Crystal record: Ru4Co (Immm)

Ru4Co was derived from Ru4Ni (Immm; itself made from Ru by substitution) by replacing Ni by Co.

Method
VASP relaxed the cell in r2SCAN, with PBE PAW potentials (Co, Ru_pv), a 500 eV cutoff, Gaussian smearing of 0.1 eV. A copy was also relaxed with PBEsol (Quantum ESPRESSO) and the machine-learned potential PET-OMat-S.

Computing times, on virtual CPUs of a shared AMD EPYC server
Method | k-points | One run
r2SCAN (VASP) | 13×13×13 | not given
PBEsol (Quantum ESPRESSO) | 13×13×13 | 6.2 min on 8 CPUs
MS-B86bl (VASP) | 13×13×13 | not given
PET-OMat-S | n/a | under 1 s on 1 CPU
One run is the wall time to compute the 5-atom cell from scratch, at fixed geometry with those k-points, plus any analysis of its bands, orbitals and charges, which differs between methods.

The properties listed below are for a state with no moment on Co. The density of states is a broadened average over interpolated bands, and can be 20% or more from the value at the Fermi level itself.

Structure
The crystal is orthorhombic (Immm). Its primitive cell in POSCAR format:
Ru4Co
1.0
-2.6574 0 0
0 3.706 0
1.3287 -1.853 -6.5859
Co Ru
1 4
Direct
0 0 0
0.4025 0.4025 0.8051
0.1941 0.1941 0.3882
0.8059 0.8059 0.6118
0.5975 0.5975 0.1949

Properties
Method | Formation energy (eV/atom) | Volume per atom (Å³) | Bulk modulus (GPa) | Density of states at E_F (states/eV per atom)
r2SCAN | 0.196 | 12.97 | n/a | 1.07
PBEsol | 0.143 | 12.74 | n/a | 1.10
PET-OMat-S | 0.142 | 13.22 | 261 | n/a

It has no band gap in r2SCAN, and the states at the Fermi level are mainly Ru d and Co d.

Stability
At 0 K, PET-OMat-S finds no imaginary vibration in a supercell of 40 atoms. In r2SCAN it is unstable against its elements.